Fe3PtNi2 (P4/mmm)

This crystal was derived from Fe3PtPd2 (P4/mmm; itself made from FePd by substitution) by replacing Pd by Ni.

VASP relaxed the cell in PBE, with PBE PAW potentials (Fe, Ni, Pt), a 500 eV cutoff, Gaussian smearing of 0.1 eV. A copy was also relaxed with the machine-learned potential PET-OMat-S and LAK (VASP).

Computing times, on virtual CPUs of a shared server
Method | k-points | One run
PBE (VASP) | 14×14×3 | 2.2 min on 2 CPUs
LAK (VASP) | 14×14×3 | 3.9 min on 16 CPUs
PET-OMat-S | n/a | under 1 s on 1 CPU
One run is the wall time to compute the 6-atom cell from scratch, at fixed geometry with those k-points, plus any analysis of its bands, orbitals and charges, which differs between methods.

The density of states is a broadened average over interpolated bands, and can be 20% or more from the value at the Fermi level itself. Bulk Fe3PtNi2 was computed with parallel spins. At its relaxed geometry under PBE, the lower of two antiparallel starts ends within 15 meV per magnetic atom, so the true order is left open.

Property | Method and value
Formation energy (eV/atom) | PBE gives −0.088, PET-OMat-S gives −0.089
Spin moment per atom (μB) | PBE gives 1.63, LAK gives 1.85
Volume per atom (Å³) | PBE gives 12.30, PET-OMat-S gives 12.21, LAK gives 12.83
Bulk modulus (GPa) | PET-OMat-S gives 172
Density of states at E_F (states/eV per atom) | PBE gives 0.70, LAK gives 0.73

It has no band gap in PBE, and the states at the Fermi level are mainly Fe d and Ni d. The force field EAM has no result, as it relaxes the crystal to another structure.

At 0 K, PET-OMat-S finds no imaginary vibration at the zone centre.

data_Fe3PtNi2
_symmetry_space_group_name_H-M 'P4/mmm'
_symmetry_Int_Tables_number 123
_cell_length_a 2.614
_cell_length_b 2.614
_cell_length_c 10.799
_cell_angle_alpha 90
_cell_angle_beta 90
_cell_angle_gamma 90
loop_
_atom_site_label
_atom_site_fract_x
_atom_site_fract_y
_atom_site_fract_z
Fe1 0 0 0
Fe2 0 0 0.3188
Ni1 0.5 0.5 0.1593
Pt1 0.5 0.5 0.5